Relaxed structures: Pb3ZrTi2O9

In Pb3ZrTi2O9, one Ti atom in 4 (5-fold site) was replaced by Nb or Hf. All runs used one cell of 30 atoms, in which the atoms and the lattice relaxed.

Nb substituting for Ti (5-fold site) in Pb3ZrTi2O9 (Pm), 1 in 4, spin-polarized, relaxed in PBEsol (VASP):
30
Lattice="-5.7617 4.0083 0.1999 -5.7617 -4.0083 0.1999 3.4431 0 8.4988" pbc="T T T"
O -2.865 0.011 0.164
O -8.627 -0.011 0.364
Ti -8.429 -2.004 0.52
Pb -5.335 0.108 0.488
Ti -8.466 2.004 0.497
Pb -11.097 -0.108 0.688
O -4.195 -2.004 1.607
O -4.221 2.004 1.607
O -7.071 -2.004 1.746
O -7.094 2.004 1.719
O 0.177 -0.005 2.827
O -5.585 0.005 3.027
Pb -2.272 -0.063 3.1
Nb -5.362 -2.004 3.196
Ti -5.332 2.004 3.249
Pb -8.034 0.063 3.3
O -6.905 -2.004 4.474
O -4.025 -2.004 4.457
O -6.92 2.004 4.46
O -4.052 2.004 4.475
O -2.623 -0.007 5.789
Zr -2.299 -2.004 6.012
O -8.385 0.007 5.989
Zr -2.339 2.004 5.967
Pb 0.701 -0.009 6.185
Pb -5.061 0.009 6.385
O -3.931 -2.004 7.356
O -0.848 -2.004 7.354
O -3.912 2.004 7.363
O -0.911 2.004 7.374

Hf substituting for Ti (5-fold site) in Pb3ZrTi2O9 (Pm), 1 in 4, relaxed in PBEsol (VASP):
30
Lattice="-5.7878 4.0054 0.1641 -5.7878 -4.0054 0.1641 3.5125 0 8.5581" pbc="T T T"
O -2.895 0.012 0.137
O -8.683 -0.012 0.301
Ti -8.5 2.003 0.44
Ti -8.45 -2.003 0.473
Pb -5.358 0.088 0.484
Pb -11.145 -0.088 0.648
O -4.238 -2.003 1.47
O -4.24 2.003 1.567
O -7.125 -2.003 1.685
O -7.18 2.003 1.665
O 0.202 -0.064 2.805
O -5.586 0.064 2.969
Hf -5.387 -2.003 3.18
Pb -2.291 -0.102 3.172
Pb -8.078 0.102 3.336
Ti -5.308 2.003 3.256
O -3.892 -2.003 4.431
O -6.873 2.003 4.439
O -6.94 -2.003 4.478
O -4.036 2.003 4.473
O -2.581 0.002 5.812
Zr -2.308 -2.003 6.017
O -8.369 -0.002 5.976
Zr -2.288 2.003 6.017
Pb 0.712 -0.022 6.224
Pb -5.075 0.022 6.388
O -0.777 -2.003 7.292
O -3.889 -2.003 7.407
O -3.894 2.003 7.385
O -0.836 2.003 7.377
